Relaxed structures: Sn3C2Ge

One point defect at a time was put into Sn3C2Ge: H interstitial; Cu interstitial. The perfect cell has 24 atoms. Its lattice was held, and the atoms relaxed.

Sn3C2Ge (P3m1), relaxed in PBE (GPAW):
{"group": "P3m1", "cell": {"a": 3.807, "c": 9.713}, "sites": [["C", "1b", "1/3", "2/3", 0.3521], ["C", "1c", "2/3", "1/3", 0.6488], ["Ge", "1a", 0, 0, 0.0081], ["Sn", "1a", 0, 0, 0.2836], ["Sn", "1b", "1/3", "2/3", 0.5808], ["Sn", "1c", "2/3", "1/3", 0.8767]]}

A neutral Cu interstitial in Sn3C2Ge (P3m1), 24-atom cell, relaxed in PBE (GPAW):
{"group": "P3", "cell": {"a": 7.613, "c": 9.713}, "sites": [["C", "1a", 0, 0, 0.3577], ["C", "1c", "2/3", "1/3", 0.6456], ["C", "3d", 0.1638, 0.8297, 0.6461], ["C", "3d", 0.4971, 0.0016, 0.3543], ["Cu", "1c", "2/3", "1/3", 0.001], ["Ge", "1b", "1/3", "2/3", 0.9896], ["Ge", "3d", 0.3147, 0.2538, 0.9783], ["Sn", "1a", 0, 0, 0.1305], ["Sn", "1b", "1/3", "2/3", 0.7114], ["Sn", "1c", "2/3", "1/3", 0.4196], ["Sn", "3d", 0.0022, 0.4238, 0.1335], ["Sn", "3d", 0.1625, 0.8284, 0.42], ["Sn", "3d", 0.3336, 0.1631, 0.7132]]}
